Relaxed structures: TiPtSn

In TiPtSn, a fraction x of the Sn atoms was replaced by Pb. Every composition used one cell of 12 atoms with 4 of these sites, and the atoms and the lattice relaxed.

Ti2Pt2SnPb (P-4m2), relaxed in PBEsol (VASP):
{"group": "P-4m2", "cell": {"a": 4.386, "c": 6.21}, "sites": [["Pb", "1d", 0, 0, 0.5], ["Pt", "2g", 0, 0.5, 0.7582], ["Sn", "1b", 0.5, 0.5, 0], ["Ti", "1a", 0, 0, 0], ["Ti", "1c", 0.5, 0.5, 0.5]]}

TiPtPb (F-43m), relaxed in PBEsol (VASP):
{"group": "F-43m", "cell": {"a": 6.258}, "sites": [["Pb", "4b", 0, 0, 0.5], ["Pt", "4c", 0.25, 0.25, 0.25], ["Ti", "4a", 0, 0, 0]]}
